Crystal record: In2GaSbAs4 (I-42m)

In2GaSbAs4 was derived from In2GaAlAs4 (I-42m; itself made from InAs by substitution) by replacing Al by Sb.

How was it computed?
Structure relaxed by r2SCAN in our DFT code. Relaxed separately: PBEsol (our DFT code) and the machine-learned potential MACE-MPA-0.

Computing times, on virtual CPUs of a shared AMD EPYC server
Method | k-points | One run
r2SCAN (our DFT code) | 8×8×8 | 2.8 min on 1 CPU
r2SCAN (VASP) | 8×8×8 | not given
PBEsol (our DFT code) | 8×8×8 | 94 s on 1 CPU
r2SCAN+SOC (our DFT code) | 8×8×8 | 4.5 min on 2 CPUs
TM (VASP) | 8×8×8 | not given
HSE06 (our DFT code) | 5×5×5 | 99 s on 4 CPUs
HISS+SOC (our DFT code) | 5×5×5 | 3.8 min on 16 CPUs
MACE-MPA-0 | n/a | under 1 s on 1 CPU
One run is the wall time to compute the 8-atom cell from scratch, at fixed geometry with those k-points, plus any analysis of its bands, orbitals and charges, which differs between methods.

The density of states is a broadened average over interpolated bands, and can be 20% or more from the value at the Fermi level itself.

Where are the atoms?
data_In2GaSbAs4
_symmetry_space_group_name_H-M 'I-42m'
_symmetry_Int_Tables_number 121
_cell_length_a 6.21
_cell_length_b 6.21
_cell_length_c 11.744
_cell_angle_alpha 90
_cell_angle_beta 90
_cell_angle_gamma 90
loop_
_atom_site_label
_atom_site_fract_x
_atom_site_fract_y
_atom_site_fract_z
Sb1 0 0 0.5
Ga1 0 0 0
As1 0.2262 0.2262 0.1225
In1 0 0.5 0.25

What does the calculation predict?
Property | r2SCAN | PBEsol | MACE-MPA-0
Formation energy (eV/atom) | −0.148 | −0.018 | −0.108
Volume per atom (Å³) | 28.30 | 27.92 | 29.49
Bulk modulus (GPa) | n/a | n/a | 46
Density of states at E_F (states/eV per atom) | 0.23 | 0.27 | n/a

It has no band gap in r2SCAN. The tight-binding model GFN1-xTB has no result, as it failed a test of convergence.

What is known of its stability?
At 0 K, MACE-MPA-0 finds no imaginary vibration in a supercell of 64 atoms.